Relaxed structures: BaCa2Mg9

In BaCa2Mg9, one Mg atom in 27 (site 2 of 3) was replaced by Cu, Cd or Sn. All runs used one cell of 36 atoms, in which the atoms and the lattice relaxed.

BaCa2Mg9 (C2/m), relaxed in r2SCAN:
{"group": "C2/m", "cell": {"a": 10.868, "b": 6.28, "c": 10.745, "beta": 109.94}, "sites": [["Ba", "2a", 0, 0, 0], ["Ca", "4i", 0.145, 0, 0.4344], ["Mg", "2d", 0, 0.5, 0.5], ["Mg", "4i", 0.0862, 0.5, 0.2538], ["Mg", "4i", 0.1658, 0.5, 0.9989], ["Mg", "8j", 0.1665, 0.2479, 0.7468]]}

BaCa2Mg9 (C2/m), relaxed in PBEsol:
{"group": "C2/m", "cell": {"a": 10.776, "b": 6.218, "c": 10.669, "beta": 109.96}, "sites": [["Ba", "2a", 0, 0, 0], ["Ca", "4i", 0.1451, 0, 0.4346], ["Mg", "2d", 0, 0.5, 0.5], ["Mg", "4i", 0.0865, 0.5, 0.2542], ["Mg", "4i", 0.1658, 0.5, 0.9986], ["Mg", "8j", 0.1666, 0.2477, 0.7462]]}

Cu substituting for Mg (site 2 of 3) in BaCa2Mg9 (C2/m), 1 in 27, relaxed in r2SCAN:
36
Lattice="3.1381 1.8118 9.9988 -9.3857 -5.4189 -0.0116 9.3856 -5.4186 0.0058" pbc="T T T"
Mg 0.002 -7.226 0.01
Cu -3.11 -1.796 0.007
Mg 3.129 -1.804 0.016
Ba -0.126 -0.073 0
Mg 6.263 -5.448 2.374
Mg -4.66 -2.691 2.356
Mg -1.587 -2.689 2.369
Mg -1.581 -8.141 2.546
Mg 1.584 -8.14 2.54
Mg -6.258 -5.396 2.535
Mg 0.004 -5.401 2.545
Mg 1.545 -2.717 2.552
Mg 4.71 -2.715 2.551
Ca -3.127 -5.415 4.321
Ca 3.132 -5.419 4.326
Ca 0.002 0.001 4.385
Mg -3.099 -1.789 4.95
Mg 0.005 -7.262 5.022
Mg 3.1 -1.783 5.028
Ca -6.244 -3.605 5.638
Ca -0.002 -3.602 5.648
Ca 6.265 -3.62 5.654
Mg 4.685 -6.314 7.442
Mg -3.126 -3.623 7.436
Mg -1.574 -6.306 7.455
Mg 1.588 -6.305 7.452
Mg 3.137 -3.629 7.461
Mg 4.719 -0.89 7.457
Mg 9.394 -3.656 7.626
Mg -1.518 -0.877 7.599
Mg 1.531 -0.874 7.621
Mg 0.009 -7.074 9.985
Ba 6.394 -3.682 9.996
Ba 0.008 -3.459 9.99
Mg -3.254 -1.879 9.972
Mg 3.264 -1.873 9.991

Cu substituting for Mg (site 2 of 3) in BaCa2Mg9 (C2/m), 1 in 27, relaxed in PBEsol:
36
Lattice="3.1108 1.796 9.9269 -9.2968 -5.3675 -0.0145 9.297 -5.3678 0.0073" pbc="T T T"
Mg 0.003 -7.158 0.013
Cu -3.083 -1.78 0.002
Mg 3.1 -1.786 0.021
Ba -0.133 -0.077 -0.001
Mg 6.206 -5.395 2.347
Mg -4.616 -2.665 2.324
Mg -1.569 -2.664 2.339
Mg -1.566 -8.07 2.536
Mg 1.576 -8.061 2.532
Mg -6.194 -5.34 2.524
Mg 0.002 -5.348 2.538
Mg 1.525 -2.689 2.543
Mg 4.667 -2.692 2.546
Ca -3.096 -5.363 4.285
Ca 3.105 -5.368 4.292
Ca 0.003 0.002 4.357
Mg -3.066 -1.77 4.903
Mg 0.007 -7.199 4.989
Mg 3.066 -1.762 4.996
Ca -6.184 -3.57 5.597
Ca -0.001 -3.567 5.609
Ca 6.208 -3.585 5.617
Mg 4.641 -6.253 7.375
Mg -1.561 -6.246 7.392
Mg 1.579 -6.244 7.39
Mg -3.095 -3.59 7.368
Mg 3.107 -3.597 7.399
Mg 4.679 -0.879 7.397
Mg -1.501 -0.867 7.549
Mg 9.306 -3.622 7.582
Mg 1.517 -0.865 7.575
Mg 0.012 -6.992 9.909
Ba 6.344 -3.651 9.924
Ba 0.011 -3.416 9.917
Mg -3.231 -1.866 9.894
Mg 3.247 -1.862 9.916

Cd substituting for Mg (site 2 of 3) in BaCa2Mg9 (C2/m), 1 in 27, relaxed in r2SCAN:
36
Lattice="3.1543 1.8211 10.0767 -9.404 -5.4294 -0.0235 9.4058 -5.4326 0.0117" pbc="T T T"
Mg -0.002 -7.244 0.003
Ba 3.181 -5.457 0.001
Ba -3.134 -5.379 -0.011
Cd -3.141 -1.814 0.009
Mg 3.132 -1.813 0.015
Mg -1.577 -8.154 2.549
Mg 1.59 -8.152 2.549
Mg -6.263 -5.409 2.537
Mg 0.006 -5.412 2.548
Mg 6.279 -5.424 2.515
Mg -4.702 -2.715 2.499
Mg -1.556 -2.712 2.503
Mg 1.555 -2.721 2.56
Mg 4.722 -2.722 2.56
Ca -3.127 -5.428 4.359
Ca 3.141 -5.427 4.371
Ca 0.006 0.004 4.391
Mg 0.011 -7.244 5.034
Mg -3.119 -1.801 5.014
Mg 3.138 -1.801 5.046
Ca -6.254 -3.611 5.674
Ca 0.011 -3.611 5.688
Ca 6.284 -3.618 5.7
Mg -1.567 -6.319 7.507
Mg 1.599 -6.318 7.506
Mg 4.704 -6.323 7.513
Mg -3.122 -3.627 7.501
Mg 3.149 -3.63 7.519
Mg -1.533 -0.885 7.548
Mg 4.734 -0.889 7.518
Mg 9.419 -3.638 7.574
Mg 1.561 -0.886 7.562
Mg 0.026 -7.168 10.05
Mg -3.161 -1.825 10.047
Mg 3.211 -1.826 10.062
Ba 3.11 1.796 10.075

Cd substituting for Mg (site 2 of 3) in BaCa2Mg9 (C2/m), 1 in 27, relaxed in PBEsol:
36
Lattice="3.1281 1.806 10.0039 -9.3152 -5.3782 -0.0278 9.3187 -5.3841 0.0139" pbc="T T T"
Mg -0.001 -7.178 0.005
Ba 3.152 -5.407 0.002
Ba -3.103 -5.329 -0.012
Cd -3.114 -1.798 0.009
Mg 3.102 -1.796 0.019
Mg -1.561 -8.081 2.534
Mg 1.582 -8.075 2.535
Mg -6.199 -5.355 2.521
Mg 0.009 -5.359 2.536
Mg 6.224 -5.373 2.495
Mg -4.657 -2.689 2.476
Mg -1.538 -2.685 2.481
Mg 1.539 -2.696 2.548
Mg 4.682 -2.697 2.55
Ca -3.096 -5.376 4.325
Ca 3.115 -5.377 4.339
Ca 0.007 0.004 4.362
Mg 0.014 -7.178 4.997
Mg -3.086 -1.782 4.972
Mg 3.109 -1.783 5.011
Ca -6.193 -3.576 5.628
Ca 0.013 -3.576 5.644
Ca 6.228 -3.585 5.658
Mg -1.553 -6.261 7.444
Mg 1.59 -6.258 7.444
Mg -3.091 -3.594 7.437
Mg 4.661 -6.264 7.451
Mg 3.12 -3.599 7.457
Mg 9.332 -3.607 7.523
Mg -1.514 -0.874 7.491
Mg 1.545 -0.877 7.509
Mg 4.694 -0.878 7.458
Mg 0.031 -7.1 9.971
Mg -3.125 -1.804 9.967
Mg 3.185 -1.807 9.985
Ba 3.083 1.78 10.002

Sn substituting for Mg (site 2 of 3) in BaCa2Mg9 (C2/m), 1 in 27, relaxed in r2SCAN:
36
Lattice="3.156 1.8221 10.0616 -9.4113 -5.4336 -0.0229 9.4157 -5.4412 0.0114" pbc="T T T"
Mg -0.003 -7.254 0.004
Ba 3.166 -5.453 0.002
Ba -3.135 -5.406 -0.01
Sn -3.147 -1.817 0.02
Mg 3.132 -1.816 0.015
Mg -1.577 -8.167 2.547
Mg 1.593 -8.16 2.548
Mg -6.266 -5.415 2.536
Mg 0.006 -5.413 2.538
Mg 6.284 -5.425 2.536
Mg -4.712 -2.72 2.509
Mg -1.552 -2.72 2.525
Mg 4.731 -2.73 2.549
Mg 1.554 -2.723 2.558
Ca -3.127 -5.442 4.355
Ca 3.139 -5.429 4.367
Ca 0.014 0.008 4.386
Mg 0.013 -7.24 5.019
Mg -3.133 -1.809 5.004
Mg 3.152 -1.81 5.03
Ca -6.257 -3.612 5.667
Ca 0.011 -3.62 5.683
Ca 6.286 -3.622 5.695
Mg -1.57 -6.337 7.496
Mg 1.601 -6.332 7.495
Mg 4.712 -6.325 7.497
Mg -3.117 -3.631 7.485
Mg 3.143 -3.632 7.507
Mg 9.432 -3.644 7.548
Mg -1.533 -0.885 7.513
Mg 1.565 -0.885 7.536
Mg 4.733 -0.888 7.507
Mg 0.033 -7.166 10.034
Mg -3.175 -1.833 10.031
Mg 3.226 -1.829 10.046
Ba 3.128 1.806 10.06

Sn substituting for Mg (site 2 of 3) in BaCa2Mg9 (C2/m), 1 in 27, relaxed in PBEsol:
36
Lattice="3.126 1.8048 10.0054 -9.3172 -5.3793 -0.0247 9.3235 -5.3902 0.0123" pbc="T T T"
Mg -0.001 -7.187 0.007
Ba -3.101 -5.354 -0.01
Ba 3.136 -5.399 0.002
Sn -3.12 -1.801 0.023
Mg 3.099 -1.797 0.019
Mg -1.56 -8.088 2.536
Mg 1.58 -8.083 2.539
Mg -6.203 -5.359 2.527
Mg 0.009 -5.359 2.529
Mg 6.225 -5.37 2.527
Mg -4.668 -2.695 2.504
Mg -1.532 -2.693 2.514
Mg 1.539 -2.697 2.549
Mg 4.687 -2.703 2.541
Ca -3.095 -5.388 4.332
Ca 3.11 -5.377 4.345
Ca 0.015 0.008 4.362
Mg 0.015 -7.168 4.99
Mg -3.099 -1.789 4.976
Mg 3.123 -1.793 5.003
Ca -6.195 -3.577 5.631
Ca 0.013 -3.583 5.648
Ca 6.227 -3.588 5.66
Mg -1.556 -6.275 7.447
Mg 1.591 -6.27 7.446
Mg -3.085 -3.598 7.438
Mg 4.665 -6.263 7.45
Mg 3.112 -3.6 7.459
Mg 9.34 -3.611 7.501
Mg -1.515 -0.875 7.462
Mg 1.549 -0.876 7.488
Mg 4.689 -0.877 7.458
Mg 0.037 -7.104 9.973
Mg -3.133 -1.809 9.971
Mg 3.19 -1.806 9.986
Ba 3.095 1.787 10.003
